Relaxed structures: VSn4Te10

A uniaxial stress strained VSn4Te10 along [11-20]. Positive strain is tensile. Indices refer to the conventional cell of the ordered crystal (P-3m1). The atoms and the rest of the lattice relaxed, so that the only stress is the imposed one.

VSn4Te10 (P-3m1), spin-polarized, unstable to distortion according to a learned potential, relaxed in rVV10:
{"group": "P-3m1", "cell": {"a": 4.263, "c": 30.212}, "sites": [["Sn", "2c", 0, 0, 0.1006], ["Sn", "2c", 0, 0, 0.3024], ["Te", "2d", "1/3", "2/3", 0.1611], ["Te", "2d", "1/3", "2/3", 0.3607], ["Te", "2d", "1/3", "2/3", 0.5464], ["Te", "2d", "1/3", "2/3", 0.7594], ["Te", "2d", "1/3", "2/3", 0.9607], ["V", "1b", 0, 0, 0.5]]}

VSn4Te10 (P-3m1), spin-polarized, unstable to distortion according to a learned potential, relaxed in HSE06+D3(BJ):
{"group": "P-3m1", "cell": {"a": 4.078, "c": 29.385}, "sites": [["Sn", "2c", 0, 0, 0.1014], ["Sn", "2c", 0, 0, 0.3038], ["Te", "2d", "1/3", "2/3", 0.1613], ["Te", "2d", "1/3", "2/3", 0.3621], ["Te", "2d", "1/3", "2/3", 0.5481], ["Te", "2d", "1/3", "2/3", 0.7568], ["Te", "2d", "1/3", "2/3", 0.9589], ["V", "1b", 0, 0, 0.5]]}

VSn4Te10 (P-3m1), -1% uniaxial strain along [11-20], spin-polarized, relaxed in rVV10:
{"group": "C2/m", "cell": {"a": 7.458, "b": 4.22, "c": 30.31, "beta": 93.27}, "sites": [["Sn", "4i", 0.0011, 0, 0.3025], ["Sn", "4i", 0.0013, 0, 0.1008], ["Te", "4i", 0.1572, 0.5, 0.8386], ["Te", "4i", 0.1582, 0.5, 0.4537], ["Te", "4i", 0.1596, 0.5, 0.2407], ["Te", "4i", 0.1599, 0.5, 0.6392], ["Te", "4i", 0.1607, 0.5, 0.0398], ["V", "2c", 0, 0, 0.5]]}

VSn4Te10 (P-3m1), -1% uniaxial strain along [11-20], spin-polarized, relaxed in HSE06+D3(BJ):
{"group": "C2/m", "cell": {"a": 7.136, "b": 4.036, "c": 29.418, "beta": 92.73}, "sites": [["Sn", "4i", 0.002, 0, 0.101], ["Sn", "4i", 0.0029, 0, 0.3041], ["Te", "4i", 0.1583, 0.5, 0.8393], ["Te", "4i", 0.1587, 0.5, 0.4516], ["Te", "4i", 0.1606, 0.5, 0.6374], ["Te", "4i", 0.1626, 0.5, 0.0405], ["Te", "4i", 0.1667, 0.5, 0.2437], ["V", "2c", 0, 0, 0.5]]}

VSn4Te10 (P-3m1), -2% uniaxial strain along [11-20], spin-polarized, relaxed in rVV10:
{"group": "C2/m", "cell": {"a": 7.489, "b": 4.178, "c": 30.511, "beta": 94.32}, "sites": [["Sn", "4i", 0.0001, 0, 0.8991], ["Sn", "4i", 0.0026, 0, 0.3027], ["Te", "4i", 0.156, 0.5, 0.639], ["Te", "4i", 0.1563, 0.5, 0.4537], ["Te", "4i", 0.1568, 0.5, 0.0398], ["Te", "4i", 0.1577, 0.5, 0.8387], ["Te", "4i", 0.1586, 0.5, 0.2411], ["V", "2c", 0, 0, 0.5]]}

VSn4Te10 (P-3m1), -2% uniaxial strain along [11-20], spin-polarized, relaxed in r2SCAN+D3(BJ) (doubtful: it relaxed to a cell whose proportions differ from the given one's by over 8%):
{"group": "C2/m", "cell": {"a": 7.136, "b": 3.991, "c": 32.633, "beta": 90.68}, "sites": [["Sn", "4i", 0.0027, 0, 0.1039], ["Sn", "4i", 0.0035, 0, 0.3116], ["Te", "4i", 0.1639, 0.5, 0.634], ["Te", "4i", 0.1641, 0.5, 0.8416], ["Te", "4i", 0.1672, 0.5, 0.4551], ["Te", "4i", 0.1696, 0.5, 0.0494], ["Te", "4i", 0.1712, 0.5, 0.2573], ["V", "2c", 0, 0, 0.5]]}

VSn4Te10 (P-3m1), -2% uniaxial strain along [11-20], spin-polarized, relaxed in HSE06+D3(BJ):
{"group": "C2/m", "cell": {"a": 7.152, "b": 3.996, "c": 29.62, "beta": 93.31}, "sites": [["Sn", "4i", 0.0003, 0, 0.3046], ["Sn", "4i", 0.0006, 0, 0.8993], ["Te", "4i", 0.1584, 0.5, 0.4516], ["Te", "4i", 0.1594, 0.5, 0.0403], ["Te", "4i", 0.1617, 0.5, 0.8401], ["Te", "4i", 0.1621, 0.5, 0.637], ["Te", "4i", 0.1626, 0.5, 0.2446], ["V", "2c", 0, 0, 0.5]]}

VSn4Te10 (P-3m1), -3% uniaxial strain along [11-20], spin-polarized, relaxed in rVV10:
{"group": "C2/m", "cell": {"a": 7.567, "b": 4.135, "c": 30.674, "beta": 96.06}, "sites": [["Sn", "4i", 0.0018, 0, 0.8989], ["Sn", "4i", 0.0041, 0, 0.3032], ["Te", "4i", 0.1503, 0.5, 0.0399], ["Te", "4i", 0.1506, 0.5, 0.6385], ["Te", "4i", 0.1531, 0.5, 0.4539], ["Te", "4i", 0.156, 0.5, 0.2417], ["Te", "4i", 0.157, 0.5, 0.8385], ["V", "2c", 0, 0, 0.5]]}

VSn4Te10 (P-3m1), -3% uniaxial strain along [11-20], spin-polarized, relaxed in r2SCAN+D3(BJ) (doubtful: it relaxed to a cell whose proportions differ from the given one's by over 8%):
{"group": "C2/m", "cell": {"a": 7.162, "b": 3.95, "c": 32.73, "beta": 91.08}, "sites": [["Sn", "4i", 0.0038, 0, 0.1039], ["Sn", "4i", 0.0072, 0, 0.3117], ["Te", "4i", 0.16, 0.5, 0.6339], ["Te", "4i", 0.1628, 0.5, 0.8416], ["Te", "4i", 0.1675, 0.5, 0.4551], ["Te", "4i", 0.1701, 0.5, 0.0494], ["Te", "4i", 0.175, 0.5, 0.2573], ["V", "2c", 0, 0, 0.5]]}

VSn4Te10 (P-3m1), -3% uniaxial strain along [11-20], spin-polarized, relaxed in HSE06+D3(BJ):
{"group": "C2/m", "cell": {"a": 7.163, "b": 3.955, "c": 29.794, "beta": 93.73}, "sites": [["Sn", "4i", 0.0005, 0, 0.305], ["Sn", "4i", 0.0007, 0, 0.8993], ["Te", "4i", 0.1581, 0.5, 0.4516], ["Te", "4i", 0.1589, 0.5, 0.0404], ["Te", "4i", 0.1615, 0.5, 0.6366], ["Te", "4i", 0.1621, 0.5, 0.8403], ["Te", "4i", 0.1624, 0.5, 0.2451], ["V", "2c", 0, 0, 0.5]]}

VSn4Te10 (P-3m1), -3% uniaxial strain along [11-20], other dimensions held, spin-polarized, relaxed in rVV10:
{"group": "C2/m", "cell": {"a": 7.383, "b": 4.135, "c": 30.22, "beta": 90.0}, "sites": [["Sn", "4i", 0.0006, 0, 0.1011], ["Sn", "4i", 0.001, 0, 0.6964], ["Te", "4i", 0.1682, 0.5, 0.8381], ["Te", "4i", 0.1682, 0.5, 0.2418], ["Te", "4i", 0.1691, 0.5, 0.6376], ["Te", "4i", 0.1697, 0.5, 0.0394], ["Te", "4i", 0.1701, 0.5, 0.4529], ["V", "2c", 0, 0, 0.5]]}

VSn4Te10 (P-3m1), -3% uniaxial strain along [11-20], other dimensions held, spin-polarized, relaxed in r2SCAN+D3(BJ) (doubtful: it relaxed to a cell whose proportions differ from the given one's by over 8%):
{"group": "C2/m", "cell": {"a": 7.054, "b": 3.95, "c": 32.485, "beta": 90.0}, "sites": [["Sn", "4i", 0.0008, 0, 0.689], ["Sn", "4i", 0.0021, 0, 0.8963], ["Te", "4i", 0.1672, 0.5, 0.0486], ["Te", "4i", 0.1685, 0.5, 0.256], ["Te", "4i", 0.1693, 0.5, 0.4543], ["Te", "4i", 0.1697, 0.5, 0.6341], ["Te", "4i", 0.1716, 0.5, 0.8412], ["V", "2c", 0, 0, 0.5]]}

VSn4Te10 (P-3m1), -3% uniaxial strain along [11-20], other dimensions held, spin-polarized, relaxed in HSE06+D3(BJ):
{"group": "C2/m", "cell": {"a": 7.062, "b": 3.955, "c": 29.394, "beta": 90.0}, "sites": [["Sn", "4i", 0.0012, 0, 0.1012], ["Sn", "4i", 0.0024, 0, 0.305], ["Te", "4i", 0.1662, 0.5, 0.6362], ["Te", "4i", 0.1666, 0.5, 0.8387], ["Te", "4i", 0.1687, 0.5, 0.4509], ["Te", "4i", 0.1699, 0.5, 0.0403], ["Te", "4i", 0.1718, 0.5, 0.2443], ["V", "2c", 0, 0, 0.5]]}
